Relaxed structures: AlPO4

Films of AlPO4 with (100) faces were cut to different thicknesses. Each has the bulk's composition, and bare surfaces. The in-plane lattice was held at the bulk's, and all atoms relaxed.

The (100) surface of AlPO4 (I-4), 5.1 Å film, relaxed in PBE (Quantum ESPRESSO):
12
Lattice="5.0789 0 0 0 7.4584 0 0 0 17.9013" pbc="T T F"
O 4.987 0.565 7.768
O 4.492 3.115 8.003
O 2.414 5.279 7.968
O 1.768 2.304 8.06
P 0.316 1.927 8.416
Al 2.877 3.591 8.46
Al 4.742 7.32 9.442
P 2.224 5.656 9.486
O 0.771 6.033 9.841
O 0.126 1.55 9.933
O 3.126 6.844 9.898
O 2.632 4.295 10.133

The (100) surface of AlPO4 (I-4), 7.6 Å film, relaxed in PBE (Quantum ESPRESSO):
18
Lattice="5.0789 0 0 0 7.4584 0 0 0 20.4485" pbc="T T F"
O 0.679 0.762 6.781
O 4.614 3.104 7.253
P 0.428 1.876 7.698
O 1.71 2.447 8.435
Al 3.314 3.097 8.437
O 4.511 1.481 9
O 3.089 4.733 9.105
O 1.368 6.596 9.779
Al 0 0.211 10.224
P 2.539 5.67 10.224
O 3.711 6.596 10.669
O 1.989 4.733 11.343
O 0.568 1.481 11.448
O 3.369 2.447 12.014
Al 1.765 3.097 12.011
P 4.651 1.876 12.75
O 0.465 3.104 13.195
O 4.4 0.762 13.668

The (100) surface of AlPO4 (I-4), 10.2 Å film, relaxed in PBE (Quantum ESPRESSO):
24
Lattice="5.0789 0 0 0 7.4584 0 0 0 22.9956" pbc="T T F"
O 0.506 0.678 6.789
O 4.573 3.09 7.229
P 0.377 1.854 7.655
O 1.71 2.377 8.295
Al 3.291 3.049 8.441
O 4.502 1.528 9.032
O 3.029 4.653 9.156
O 1.281 6.493 9.71
Al 5.033 0.165 10.147
P 2.49 5.657 10.209
O 3.636 6.636 10.585
O 0.489 1.113 11.546
O 2.051 4.842 11.45
O 3.982 2.906 12.41
P 0.049 1.928 12.786
Al 2.585 3.894 12.848
O 1.258 2.764 13.286
O 4.589 0.924 13.84
O 3.116 5.258 13.964
Al 4.328 6.779 14.554
O 0.829 6.106 14.701
P 2.162 5.583 15.341
O 3.046 6.819 15.766
O 2.034 4.407 16.206
